Relaxed structures from a DFT study of Br on S's site in MoS2 (P63/mmc)

They can include metastable forms and reference structures, such as a clean host or a free molecule. Learned potentials proposed many of the starting structures, and made any amorphous part.

A periodic cell (BrMo18S35, net moment 1 μB), relaxed in DD-RSH-CAM:
54
Lattice="9.5196 0 0 4.7598 8.2442 0 0 0 12.4361" pbc="T T T"
S 1.588 0.913 1.563
S 4.761 0.912 1.565
S 7.934 0.913 1.563
S 3.176 3.662 1.565
S 6.347 3.662 1.564
S 9.521 3.661 1.564
S 4.761 6.408 1.564
S 7.935 6.409 1.564
S 11.106 6.408 1.565
Mo 3.172 1.826 3.097
Mo 6.343 1.825 3.097
Mo 9.517 1.825 3.096
Mo 4.758 4.573 3.1
Mo 7.93 4.574 3.096
Mo 11.105 4.573 3.098
Mo 6.344 7.319 3.096
Mo 9.517 7.321 3.1
Mo 12.69 7.32 3.097
S 1.592 0.909 4.625
S 4.761 0.914 4.633
S 7.931 0.91 4.625
S 3.175 3.66 4.633
S 6.349 3.66 4.633
S 9.52 3.665 4.626
S 4.762 6.409 4.633
S 7.933 6.408 4.632
S 11.109 6.408 4.633
Br 9.579 1.867 7.496
S 3.198 1.828 7.81
S 6.341 1.82 7.823
S 4.754 4.572 7.812
S 7.912 4.603 7.801
S 11.121 4.6 7.809
S 6.359 7.296 7.803
S 9.528 7.33 7.817
S 12.682 7.323 7.824
Mo 1.627 0.894 9.319
Mo 3.169 3.66 9.348
Mo 6.35 3.672 9.342
Mo 9.521 3.706 9.316
Mo 4.77 6.406 9.343
Mo 7.943 6.416 9.344
Mo 4.761 0.921 9.35
Mo 7.868 0.878 9.402
Mo 11.113 6.407 9.351
S 9.515 1.826 10.809
S 3.155 1.817 10.882
S 6.322 1.841 10.905
S 4.757 4.574 10.878
S 7.938 4.58 10.87
S 11.087 4.565 10.88
S 6.351 7.325 10.871
S 9.52 7.324 10.884
S 12.693 7.295 10.904
